Relaxed structures: PbSnO2

Sheets with different numbers of (001) layers were taken from layered PbSnO2, stacked as in the bulk. Each sheet stands free in vacuum, and its atoms and in-plane lattice relaxed.

PbSnO2 (P4mm), relaxed in rev-vdW-DF2 (VASP):
{"group": "P4mm", "cell": {"a": 3.921, "c": 4.937}, "sites": [["O", "2c", 0, 0.5, 0.0132], ["Pb", "1b", 0.5, 0.5, 0.7472], ["Sn", "1a", 0, 0, 0.2263]]}

A sheet of PbSnO2 (P4mm), 1 layer, relaxed in rev-vdW-DF2 (VASP):
4
Lattice="3.8953 0 0 0 3.8953 0 0 0 15.3659" pbc="T T F"
Sn 0 0 6.436
O 1.948 0 7.588
O 0 1.948 7.588
Pb 1.948 1.948 8.844

A sheet of PbSnO2 (P4mm), 2 layers, relaxed in rev-vdW-DF2 (VASP):
8
Lattice="3.9101 0 0 0 3.9101 0 0 0 20.224" pbc="T T F"
Sn 0 0 6.328
O 1.955 0 7.471
O 0 1.955 7.471
Pb 1.955 1.955 8.719
Sn 0 0 11.422
O 1.955 0 12.561
O 0 1.955 12.561
Pb 1.955 1.955 13.81

A sheet of PbSnO2 (P4mm), 4 layers, relaxed in rev-vdW-DF2 (VASP):
16
Lattice="3.9144 0 0 0 3.9144 0 0 0 29.9403" pbc="T T F"
Sn 0 0 6.17
O 1.957 0 7.298
O 0 1.957 7.298
Pb 1.957 1.957 8.557
Sn 0 0 11.242
O 1.957 0 12.347
O 0 1.957 12.347
Pb 1.957 1.957 13.618
Sn 0 0 16.295
O 1.957 0 17.399
O 0 1.957 17.399
Pb 1.957 1.957 18.672
Sn 0 0 21.283
O 1.957 0 22.412
O 0 1.957 22.412
Pb 1.957 1.957 23.669
